Computed properties of CdZnAs3I (Cc)

CdZnAs3I was modelled from CdZnSb3I (Cc; itself made from Cd2As3I by substitution) by replacing Sb by As.

Structure relaxed by LDA in the program VASP. Also run on that structure: the hybrid HSE06@PBE (GPAW). Relaxed separately: the machine-learned potential MACE-MPA-0.

Computing times, on virtual CPUs of a shared server
Method | k-points | One run
LDA (VASP) | 4×4×3 | not given
GLLB-SC (GPAW) | 4×4×3 | 2.6 min on 2 CPUs
mBJ (VASP) | 4×4×3 | not given
HSE06@PBE (GPAW) | 2×2×2 | 87 s on 2 CPUs
MACE-MPA-0 | n/a | under 1 s on 1 CPU
One run is the wall time to compute the 12-atom cell from scratch, at fixed geometry with those k-points, plus any analysis of its bands, orbitals and charges, which differs between methods.

The HSE06@PBE k-mesh misses a band edge, which was reached by a step of 0.21 eV along the LDA bands. Spin-orbit coupling is left out of the properties listed below, though the crystal holds I. The formation energy's elemental references include the I2 molecule. In LDA, the conduction edge lies off the points of symmetry and was only roughly located, which at times puts the electron mass 10% or more off.

Property | LDA | HSE06@PBE | MACE-MPA-0
Band gap (eV) | 0.88 | 1.60 | n/a
Formation energy (eV/atom) | −0.256 | n/a | −0.236
Volume per atom (Å³) | 23.80 | n/a | 26.77
Bulk modulus (GPa) | 50 | n/a | 36
Harmonic-mean electron mass (m_e) | 0.244 | n/a | n/a

In LDA the gap is indirect; the valence edge is mainly As p and I p.

At 0 K, LDA finds no imaginary vibration at the zone centre.

data_CdZnAs3I
_symmetry_space_group_name_H-M 'Cc'
_symmetry_Int_Tables_number 9
_cell_length_a 8.116
_cell_length_b 9.283
_cell_length_c 7.717
_cell_angle_alpha 90
_cell_angle_beta 100.74
_cell_angle_gamma 90
loop_
_atom_site_label
_atom_site_fract_x
_atom_site_fract_y
_atom_site_fract_z
Zn1 0.4897 0.3589 0.4911
Cd1 0.0044 0.3566 0.4104
As1 0.1315 0.555 0.242
As2 0.2476 0.7205 0.476
As3 0.3939 0.4581 0.1874
I1 0.2672 0.1365 0.4644